HfSnSi2O8 (P2)

HfSnSi2O8 was built from HfTiSi2O8 (P2; itself made from TiO2 by substitution) by replacing Ti by Sn.

Method
We optimised the atoms and lattice with plane-wave r2SCAN in VASP, keeping the symmetry. We then ran the hybrid PBE0 (VASP) on the result. For comparison we relaxed it with PBE (VASP).

Computing times, on virtual CPUs of a shared server
Method | k-points | One run
r2SCAN (VASP) | 6×5×6 | not given
r2SCAN (GPAW) | 6×5×6 | 4.3 min on 8 CPUs
PBE (VASP) | 6×5×6 | not given
mBJ (VASP) | 6×5×6 | not given
PBE0 (VASP) | 3×3×3 | not given
One run is the wall time to compute the 12-atom cell from scratch, at fixed geometry with those k-points, plus any analysis of its bands, orbitals and charges, which differs between methods.

Structure
The crystal is monoclinic (P2). Its primitive cell in POSCAR format:
HfSnSi2O8
1.0
5.2702 0 0.12
0 5.3368 0
-2.5277 0 4.5997
O Si Sn Hf
8 2 1 1
Direct
0.1853 0.2315 0.9012
0.1878 0.0193 0.4034
0.8147 0.2315 0.0988
0.8122 0.0193 0.5966
0.734 0.7716 0.9404
0.7341 0.4798 0.4383
0.266 0.7716 0.0596
0.2659 0.4798 0.5617
0 0.0035 0
0 0.2446 0.5
0.5 0.483 0
0.5 0.7644 0.5

Hf has 6 O at 2.01 to 2.07 Å; Si has 6 O at 1.77 to 1.88 Å; Sn has 6 O at 2.01 to 2.08 Å.

Properties
Property | Method and value
Band gap (eV) | r2SCAN gives 4.33, PBE0 gives 6.16, PBE gives 3.30
Formation energy (eV/atom) | r2SCAN gives −2.714, PBE gives −2.445
Volume per atom (Å³) | r2SCAN gives 10.92, PBE gives 11.29
Harmonic-mean electron mass (m_e) | r2SCAN gives 0.486, PBE gives 0.461
Highest TO phonon at Γ (cm⁻¹) | PBE gives 884

In r2SCAN the gap is nearly direct; the valence edge is mainly O p.

Stability
At 0 K, PBE finds no imaginary vibration at the zone centre.